Relaxed structures: Mg3N2

In Mg3N2, one Mg atom in 24 was replaced by Se or W. All runs used one cell of 40 atoms, in which the atoms and the lattice relaxed.

Se substituting for Mg in Mg3N2 (Ia-3), 1 in 24, relaxed in HSE06:
40
Lattice="-4.922 4.8962 4.9346 4.9391 -4.9725 5.0281 5.0266 5.0778 -5.0106" pbc="T T T"
N 4.722 5.014 -2.48
Mg 6.116 1.579 -1.168
Mg 1.43 1.242 -1.071
Mg 3.986 3.585 -1.112
Mg 3.514 6.217 -1.132
N 7.444 0.333 -0.019
N 2.73 4.775 0.137
N 0.07 7.458 0.247
N 5.026 2.526 0.311
Mg 3.468 1.21 1.028
Mg 1.146 3.476 1.012
Mg 1.614 6.171 1.12
Mg -1.122 1.435 1.239
Mg -1.089 6.053 1.421
Mg 1.154 -1.112 1.543
Mg 6.191 1.168 1.49
Mg 3.894 3.871 1.583
N 4.615 -0.001 2.391
N 0.341 4.984 2.436
N 2.475 -2.48 2.537
N 7.353 -2.362 2.533
N 2.526 2.467 2.455
N 7.485 2.561 2.503
Se 6.337 -0.733 3.198
Mg 1.191 1.084 3.432
Mg -1.142 3.843 3.404
Mg 3.857 6.069 3.483
Mg 3.859 1.54 3.797
Mg 6.131 3.523 3.803
Mg 1.536 3.782 3.806
Mg 3.596 -1.226 3.929
N 0.031 2.461 4.63
N 4.851 -2.651 4.852
N -2.463 4.621 4.936
N 2.531 0.298 4.989
Mg 1.555 -1.213 6.103
Mg 1.066 1.446 6.126
Mg -1.13 3.372 6.086
Mg 3.497 3.819 6.071
N 0.345 -0.048 7.482

Se substituting for Mg in Mg3N2 (Ia-3), 1 in 24, relaxed in PBEsol:
40
Lattice="-4.9804 4.9269 4.9552 4.9542 -5.0027 5.0046 5.0515 5.0739 -5.0307" pbc="T T T"
N 2.537 2.527 -2.489
N 4.739 5.018 -2.501
N 2.541 7.55 -2.533
Mg 6.144 1.563 -1.188
Mg 4.024 3.536 -1.181
Mg 3.526 6.232 -1.158
Mg 1.452 1.247 -1.077
N 7.464 0.318 -0.032
N 2.637 4.751 0.028
N 0.049 7.489 0.248
N 5.026 2.523 0.291
Mg 3.457 1.21 1.025
Mg 1.093 3.455 1.044
Mg 1.572 6.192 1.088
Mg -1.156 1.442 1.236
Mg -1.118 6.067 1.439
Mg 1.166 -1.107 1.538
Mg 6.182 1.135 1.499
Mg 3.87 3.87 1.539
N 4.58 0.049 2.417
N 2.5 2.496 2.437
N 0.332 4.986 2.427
N 2.488 -2.507 2.515
Se 6.411 -0.785 3.228
Mg 1.182 1.085 3.427
Mg -1.178 3.874 3.412
Mg 3.834 6.068 3.459
Mg 3.852 1.547 3.777
Mg 6.121 3.508 3.768
Mg 1.516 3.793 3.811
Mg 3.608 -1.223 3.916
N 0.007 2.475 4.64
N 4.856 -2.682 4.824
N -2.508 4.638 4.945
N 2.51 0.295 4.973
Mg 1.532 -1.222 6.078
Mg 1.067 1.46 6.13
Mg -1.149 3.403 6.111
Mg 3.473 3.806 6.052
N 0.295 -0.044 7.459

Se substituting for Mg in Mg3N2 (Ia-3), 1 in 24, relaxed in r2SCAN:
40
Lattice="-4.9606 4.9174 4.9506 4.9463 -4.9921 5.0111 5.0423 5.0742 -5.0251" pbc="T T T"
N 2.513 2.535 -2.496
N 4.733 5.015 -2.493
N 2.543 7.544 -2.531
Mg 6.132 1.566 -1.184
Mg 3.995 3.555 -1.156
Mg 3.523 6.227 -1.151
Mg 1.441 1.245 -1.077
N 7.453 0.319 -0.03
N 2.68 4.772 0.08
N 0.057 7.478 0.244
N 5.023 2.524 0.293
Mg 3.46 1.213 1.025
Mg 1.113 3.466 1.029
Mg 1.584 6.188 1.104
Mg -1.146 1.435 1.239
Mg -1.106 6.063 1.429
Mg 1.159 -1.11 1.538
Mg 6.185 1.15 1.488
Mg 3.878 3.868 1.553
N 4.586 0.041 2.405
N 2.507 2.485 2.443
N 0.332 4.985 2.429
N 2.482 -2.496 2.523
Se 6.369 -0.76 3.201
Mg 1.182 1.086 3.433
Mg -1.166 3.862 3.414
Mg 3.839 6.069 3.473
Mg 3.847 1.543 3.785
Mg 6.125 3.517 3.779
Mg 1.519 3.79 3.805
Mg 3.604 -1.228 3.92
N 0.015 2.471 4.643
N 4.85 -2.677 4.84
N -2.493 4.635 4.945
N 2.516 0.291 4.976
Mg 1.534 -1.218 6.089
Mg 1.07 1.451 6.129
Mg -1.149 3.395 6.103
Mg 3.48 3.809 6.062
N 0.307 -0.045 7.469

Se substituting for Mg in Mg3N2 (Ia-3), 1 in 24, relaxed in r2SCAN+D3(BJ):
40
Lattice="-4.9334 4.8909 4.9227 4.9195 -4.9672 4.985 5.0149 5.049 -4.9988" pbc="T T T"
N 2.503 2.518 -2.481
N 4.707 4.989 -2.48
Mg 6.097 1.559 -1.18
Mg 3.972 3.534 -1.153
Mg 1.436 1.24 -1.071
Mg 3.504 6.196 -1.143
N 7.413 0.317 -0.03
N 2.666 4.748 0.081
N 0.057 7.439 0.24
N 4.996 2.511 0.29
Mg 3.441 1.209 1.016
Mg 1.107 3.45 1.025
Mg 1.574 6.158 1.095
Mg -1.138 1.426 1.234
Mg -1.104 6.03 1.422
Mg 1.154 -1.102 1.529
Mg 6.152 1.145 1.479
Mg 3.856 3.849 1.546
N 4.562 0.041 2.392
N 2.493 2.472 2.429
N 0.33 4.959 2.415
N 2.469 -2.482 2.511
N 7.448 2.539 2.466
Se 6.331 -0.752 3.187
Mg 1.178 1.077 3.413
Mg -1.161 3.844 3.393
Mg 3.817 6.036 3.451
Mg 3.828 1.535 3.763
Mg 6.089 3.498 3.756
Mg 1.51 3.768 3.786
Mg 3.584 -1.223 3.902
N 0.016 2.458 4.617
N 4.825 -2.664 4.814
N 2.502 0.288 4.947
N -2.479 4.61 4.917
Mg 3.46 3.785 6.028
Mg 1.526 -1.214 6.052
Mg 1.063 1.443 6.098
Mg -1.141 3.375 6.07
N 0.306 -0.045 7.428

W substituting for Mg in Mg3N2 (Ia-3), 1 in 24, spin-polarized, relaxed in HSE06:
40
Lattice="-4.9646 4.8819 4.9608 4.8839 -4.983 4.9811 5.0846 5.1031 -5.062" pbc="T T T"
N 2.49 2.569 -2.479
N 4.821 5.063 -2.546
Mg 3.48 6.217 -1.305
Mg 6.156 1.582 -1.222
Mg 4.116 3.572 -1.241
Mg 1.466 1.223 -1.067
N 7.502 0.395 -0.146
N 2.49 4.682 -0.092
N 0.064 7.499 0.236
N 5.018 2.531 0.261
Mg 3.495 1.192 1.048
Mg 8.369 -1.003 1.099
Mg 1.067 3.434 1.098
Mg 1.539 6.179 1.053
Mg -1.117 1.467 1.184
Mg 1.151 -1.103 1.507
Mg 6.258 1.141 1.48
Mg 3.834 3.863 1.486
Mg -1.133 6.075 1.457
N 2.507 2.486 2.423
N 0.333 4.986 2.425
N 2.557 7.485 2.378
N 4.673 -0.015 2.485
N -2.452 2.536 2.45
W 6.342 -0.88 3.268
Mg 1.165 1.104 3.43
Mg -1.158 3.859 3.426
Mg 3.842 6.096 3.371
Mg 6.099 3.521 3.704
Mg 3.836 1.535 3.779
Mg 1.534 3.795 3.798
Mg 3.487 -1.215 3.904
N -0.014 2.458 4.624
N 4.826 -2.605 4.749
N 2.456 0.303 4.958
N -2.488 4.608 4.962
Mg 1.471 -1.212 6.071
Mg 1.011 1.437 6.108
Mg -1.164 3.344 6.108
N 0.231 -0.063 7.423

W substituting for Mg in Mg3N2 (Ia-3), 1 in 24, spin-polarized, relaxed in PBEsol:
40
Lattice="-4.9772 4.8937 4.9725 4.8939 -4.9958 4.9911 5.0987 5.1175 -5.0747" pbc="T T T"
N 4.817 5.079 -2.553
Mg 3.49 6.242 -1.3
Mg 6.167 1.593 -1.229
Mg 4.131 3.574 -1.247
Mg 1.477 1.221 -1.067
N 7.522 0.407 -0.144
N 2.481 4.679 -0.117
N 0.063 7.521 0.247
N 5.027 2.535 0.27
Mg 3.497 1.194 1.045
Mg 1.546 6.195 1.046
Mg 8.392 -1.006 1.086
Mg 1.064 3.437 1.104
Mg -1.112 1.48 1.184
Mg 1.153 -1.101 1.52
Mg 6.275 1.148 1.484
Mg 3.847 3.871 1.5
Mg -1.135 6.088 1.469
N 2.513 2.491 2.425
N 0.344 4.997 2.428
N 2.563 7.506 2.383
N 7.386 -2.398 2.506
N 4.701 -0.025 2.502
N -2.459 2.537 2.456
W 6.338 -0.899 3.278
Mg 1.166 1.104 3.429
Mg -1.16 3.874 3.427
Mg 3.852 6.111 3.365
Mg 6.109 3.52 3.712
Mg 3.85 1.546 3.79
Mg 1.544 3.806 3.812
Mg 3.482 -1.217 3.919
N -0.015 2.466 4.624
N 4.842 -2.603 4.742
N 2.461 0.313 4.968
N -2.493 4.611 4.975
Mg 1.478 -1.211 6.081
Mg 1.005 1.452 6.121
Mg -1.162 3.338 6.123
N 0.238 -0.063 7.44

W substituting for Mg in Mg3N2 (Ia-3), 1 in 24, spin-polarized, relaxed in r2SCAN:
40
Lattice="-4.9715 4.8883 4.9665 4.89 -4.9906 4.9871 5.0918 5.111 -5.0689" pbc="T T T"
N 2.496 2.574 -2.485
N 4.825 5.069 -2.548
Mg 3.488 6.229 -1.303
Mg 6.162 1.584 -1.225
Mg 4.12 3.576 -1.243
Mg 1.466 1.228 -1.069
N 7.508 0.394 -0.144
N 2.498 4.692 -0.092
N 0.065 7.509 0.237
N 5.024 2.535 0.26
Mg 3.497 1.195 1.048
Mg 8.381 -1.008 1.097
Mg 1.067 3.439 1.092
Mg 1.543 6.188 1.054
Mg -1.121 1.464 1.19
Mg 1.153 -1.104 1.511
Mg 6.263 1.145 1.479
Mg 3.841 3.869 1.488
Mg -1.133 6.082 1.457
N 2.509 2.49 2.423
N 0.335 4.992 2.425
N 2.563 7.495 2.381
N 4.677 -0.01 2.485
N -2.458 2.536 2.455
W 6.351 -0.877 3.27
Mg 1.166 1.104 3.433
Mg -1.161 3.865 3.429
Mg 3.845 6.102 3.376
Mg 6.107 3.528 3.708
Mg 3.84 1.538 3.782
Mg 1.534 3.8 3.799
Mg 3.501 -1.217 3.911
N -0.014 2.462 4.628
N 4.827 -2.621 4.76
N 2.461 0.303 4.963
N -2.492 4.614 4.967
Mg 1.473 -1.214 6.077
Mg 1.012 1.44 6.116
Mg -1.164 3.349 6.117
N 0.232 -0.063 7.432

W substituting for Mg in Mg3N2 (Ia-3), 1 in 24, spin-polarized, relaxed in r2SCAN+D3(BJ):
40
Lattice="-4.9458 4.8639 4.9385 4.8673 -4.9659 4.9618 5.062 5.0823 -5.0406" pbc="T T T"
N 2.486 2.555 -2.469
N 4.798 5.042 -2.535
Mg 3.468 6.197 -1.29
Mg 6.128 1.575 -1.218
Mg 4.099 3.555 -1.237
Mg 1.461 1.22 -1.062
N 7.469 0.389 -0.142
N 2.489 4.667 -0.085
N 0.062 7.469 0.234
N 4.997 2.519 0.26
Mg 3.479 1.189 1.04
Mg 1.534 6.156 1.047
Mg 8.337 -1.009 1.092
Mg 1.06 3.421 1.091
Mg -1.114 1.456 1.185
Mg -1.129 6.047 1.448
Mg 1.15 -1.096 1.501
Mg 6.23 1.134 1.473
Mg 3.817 3.851 1.481
N 2.494 2.476 2.41
N 0.332 4.965 2.413
N 2.546 7.456 2.37
N 4.65 -0.009 2.47
W 6.317 -0.876 3.258
Mg 1.163 1.096 3.413
Mg -1.157 3.848 3.41
Mg 3.824 6.067 3.357
Mg 6.071 3.505 3.687
Mg 3.821 1.529 3.76
Mg 1.525 3.777 3.783
Mg 3.479 -1.212 3.891
N -0.014 2.449 4.604
N 4.805 -2.605 4.734
N 2.448 0.3 4.936
N -2.479 4.59 4.939
Mg 1.466 -1.21 6.041
Mg 1.007 1.432 6.085
Mg -1.155 3.333 6.085
N 2.422 -2.441 7.402
N 0.233 -0.063 7.392
